Relaxed structures: TiAl4

Films of TiAl4 with (11-20) faces were cut to different thicknesses. Each has the bulk's composition, and bare surfaces. Indices refer to the conventional cell of the ordered crystal (R-3m). On the cubic axes of the simpler crystal in which Al and Ti aren't told apart, (11-20) is of the type {110}. The in-plane lattice was held at the bulk's, and all atoms relaxed.

The (11-20) surface of TiAl4 (R-3m), 4.4 Å film, relaxed in PBE:
15
Lattice="11.3125 0 0 -0.7635 5.0328 0 0 0 15.9389" pbc="T T F"
Al 8.967 0.373 6.53
Al 4.318 1.528 6.514
Al 6.231 3.505 6.514
Al 1.582 4.66 6.53
Ti -0.382 2.516 6.65
Ti 0 0 7.969
Al 6.638 0.985 7.969
Al 1.995 2.047 7.969
Al 8.554 2.986 7.969
Al 3.911 4.048 7.969
Ti -0.382 2.516 9.289
Al 8.967 0.373 9.409
Al 4.318 1.528 9.425
Al 6.231 3.505 9.425
Al 1.582 4.66 9.409

The (11-20) surface of TiAl4 (R-3m), 5.9 Å film, relaxed in PBE:
20
Lattice="11.3125 0 0 -0.7635 5.0328 0 0 0 17.4084" pbc="T T F"
Al 8.967 0.4 6.594
Al 4.316 1.543 6.59
Ti -0.382 2.516 6.643
Al 6.233 3.49 6.59
Al 1.582 4.633 6.594
Al 6.62 0.992 7.933
Al 3.929 4.041 7.933
Ti 0 0 8.044
Al 1.978 2.025 7.976
Al 8.571 3.008 7.976
Al 8.953 0.491 9.432
Ti -0.382 2.516 9.365
Al 1.596 4.541 9.432
Al 4.311 1.524 9.476
Al 6.238 3.508 9.476
Ti 0 0 10.765
Al 6.614 0.974 10.819
Al 1.964 2.117 10.814
Al 8.585 2.916 10.814
Al 3.935 4.059 10.819

The (11-20) surface of TiAl4 (R-3m), 7.3 Å film, relaxed in PBE:
25
Lattice="11.3125 0 0 -0.7635 5.0328 0 0 0 18.8778" pbc="T T F"
Al 8.941 0.463 6.636
Al 4.305 1.509 6.64
Al 6.244 3.524 6.64
Al 1.608 4.57 6.636
Ti -0.382 2.516 6.653
Ti 0 0 8.002
Al 6.622 1.005 8.002
Al 1.959 1.991 7.991
Al 8.59 3.042 7.991
Al 3.927 4.027 8.002
Al 8.992 0.543 9.439
Al 4.32 1.521 9.439
Ti -0.382 2.516 9.439
Al 6.229 3.512 9.439
Al 1.557 4.489 9.439
Ti 0 0 10.876
Al 6.622 1.005 10.875
Al 1.959 1.991 10.887
Al 8.59 3.042 10.887
Al 3.927 4.027 10.875
Al 8.941 0.463 12.241
Al 4.305 1.509 12.238
Ti -0.382 2.516 12.224
Al 6.244 3.524 12.238
Al 1.608 4.57 12.241

The (11-20) surface of TiAl4 (R-3m), 8.8 Å film, relaxed in PBE:
30
Lattice="11.3125 0 0 -0.7635 5.0328 0 0 0 20.3473" pbc="T T F"
Al 8.968 0.431 6.638
Ti -0.382 2.516 6.619
Al 1.581 4.602 6.638
Al 4.307 1.521 6.651
Al 6.242 3.512 6.651
Ti 0 0 7.992
Al 6.632 0.998 7.975
Al 1.953 2.022 7.966
Al 8.596 3.01 7.966
Al 3.917 4.034 7.975
Ti -0.382 2.516 9.414
Al 9.002 0.512 9.47
Al 4.306 1.524 9.497
Al 6.243 3.509 9.497
Al 1.547 4.521 9.47
Ti 0 0 10.933
Al 6.625 0.992 10.85
Al 1.929 2.005 10.877
Al 8.62 3.028 10.877
Al 3.924 4.04 10.85
Al 8.977 0.494 12.381
Al 4.299 1.518 12.372
Ti -0.382 2.516 12.356
Al 6.25 3.515 12.372
Al 1.572 4.539 12.381
Ti 0 0 13.728
Al 6.624 0.995 13.696
Al 1.963 2.085 13.709
Al 8.586 2.947 13.709
Al 3.925 4.037 13.696
